Crystal record: Ir2Co4PtGeSi4 (I4mm)

Ir2Co4PtGeSi4 was built from RuCo2GeSi2 (P4mm; itself made from CoSi by substitution) by replacing 50% of the Ge by Pt in an ordered pattern, then replacing Ru by Ir.

Method
VASP relaxed the cell in PBEsol, with PBE PAW potentials (Si, Co, Ge_d, Ir, Pt), a 500 eV cutoff, Gaussian smearing of 0.1 eV. That geometry also served for r2SCAN (VASP). A copy was also relaxed with the machine-learned potential MACE-MPA-0.

Computing times, on virtual CPUs of a shared Intel Xeon server
Method | k-points | One run
PBEsol (VASP) | 8×8×8 | not given
r2SCAN (VASP) | 8×8×8 | not given
MS1 (VASP) | 8×8×8 | not given
MACE-MPA-0 | n/a | under 1 s on 1 CPU
PBEsol+DMFT (w2dynamics) | 10×10×10 | 13 min on 8 CPUs
One run is the wall time to compute the 12-atom cell from scratch, at fixed geometry with those k-points, plus any analysis of its bands, orbitals and charges, which differs between methods. DMFT's k-points and times are for primitive cells, which can have fewer atoms, and one run covers its bands and all the iterations of its loop.

A machine-learned potential finds that this structure, once disturbed, distorts and gains at least 6 meV per atom. Bulk Ir2Co4PtGeSi4 was computed with parallel spins. At its relaxed geometry under PBEsol, one antiparallel start ends about 30 meV per magnetic atom higher, and no other order was tried.

Structure
The crystal is tetragonal (I4mm). Its primitive cell in fractional coordinates:
a, b, c = 3.913, 3.913, 9.745 Å; α, β, γ = 101.58°, 101.58°, 90°
Si 0.4184 0.9184 0.8367
Si 0.9235 0.4235 0.8471
Si 0.0707 0.5707 0.1415
Si 0.5687 0.0687 0.1374
Co 0.9968 0.9968 0.9937
Co 0.4968 0.4968 0.9937
Co 0.3552 0.3552 0.7104
Co 0.8552 0.8552 0.7104
Pt 0.2584 0.7584 0.5168
Ge 0.7602 0.2602 0.5205
Ir 0.148 0.148 0.296
Ir 0.648 0.648 0.296

Properties
Method | Formation energy (eV/atom) | Spin moment per atom (μB) | Volume per atom (Å³) | Bulk modulus (GPa)
PBEsol | −0.437 | 0.14 | 11.92 | n/a
MACE-MPA-0 | −0.392 | n/a | 12.14 | 216
r2SCAN | n/a | 0.27 | n/a | n/a

It has no band gap in PBEsol, and the states at the Fermi level are mainly Co d. Dynamical mean-field theory (PBEsol+DMFT in w2dynamics; U = 7.3 eV and J = 0.88 eV on Co d) describes the paramagnet at 600 K. Such results depend on U and J. The paramagnet is a Fermi liquid. It has a mass enhancement of 1.4 and no large unscreened d moment.

Stability
At 0 K, MACE-MPA-0 finds no imaginary vibration in a supercell of 48 atoms.